Orthorhombic Ba3Cu2O5 from first principles

The starting structure is a calculated one, made by putting other elements into a structure from the Materials Project or the Crystallography Open Database and relaxing it with the learned potential PET-OMat.

Our DFT code relaxed the cell in r2SCAN, with our DFT code's soft PAW datasets, plane waves to 500 eV, Gaussian smearing of 0.1 eV. That geometry also served for the hybrid HSE06 (our DFT code). A copy was also relaxed with PBEsol (our DFT code).

Computing times, on virtual CPUs of a shared AMD EPYC server
Method | k-points | One run
r2SCAN (our DFT code) | 9×9×9 | 2.1 min on 1 CPU
r2SCAN (VASP) | 9×9×9 | not given
PBEsol (our DFT code) | 9×9×9 | 88 s on 1 CPU
r2SCAN (our DFT code, second run) | 9×9×9 | 91 s on 1 CPU
HSE06 (our DFT code) | 9×9×9 | 52 s on 16 CPUs
HSE12s+SOC (our DFT code) | 5×5×5 | 1.9 min on 12 CPUs
PBEsol+DMFT (w2dynamics) | 10×10×10 | not given
One run is the wall time to compute the 10-atom cell from scratch, at fixed geometry with those k-points, plus any analysis of its bands, orbitals and charges, which differs between methods. DMFT's k-points and times are for primitive cells, which can have fewer atoms, and one run covers its bands and all the iterations of its loop.

HSE06 tends to make a metal's bands too wide and its moments too large, so a GGA is often nearer to measurement. The density of states is a broadened average over interpolated bands, and can be 20% or more from the value at the Fermi level itself.

{"space_group": "Immm (No. 71)", "abc_angstrom": [3.809, 4.066, 20.957], "angles": [90, 90, 90], "sites": [["O", "2c", 0, 0, 0.5], ["O", "4i", 0, 0, 0.3147], ["O", "4j", 0.5, 0, 0.0949], ["Cu", "4i", 0, 0, 0.4066], ["Ba", "2a", 0, 0, 0], ["Ba", "4i", 0, 0, 0.1843]]}

Formation energy (eV/atom): r2SCAN gives −2.020, PBEsol gives −1.890
Volume per atom (Å³): r2SCAN gives 16.23, PBEsol gives 15.80
Bulk modulus (GPa): PBEsol gives 100
Density of states at E_F (states/eV per atom): r2SCAN gives 0.21, HSE06 gives 0.14, PBEsol gives 0.21
Shear modulus (GPa): PBEsol gives 47
Debye temperature from elasticity (K): PBEsol gives 355

It has no band gap in r2SCAN, and the states at the Fermi level are mainly O p and Cu d. It has none in HSE06 either. Dynamical mean-field theory (PBEsol+DMFT in w2dynamics; U = 9.4 eV and J = 0.98 eV on Cu d; a static U of 8 eV on O p) describes the paramagnet at 600 K. Such results depend on U and J, and some true Mott insulators stay metals. The paramagnet is a Fermi liquid. It has a mass enhancement of 1.4 and no large unscreened d moment.

At 0 K, PBEsol finds no imaginary vibration at the zone centre.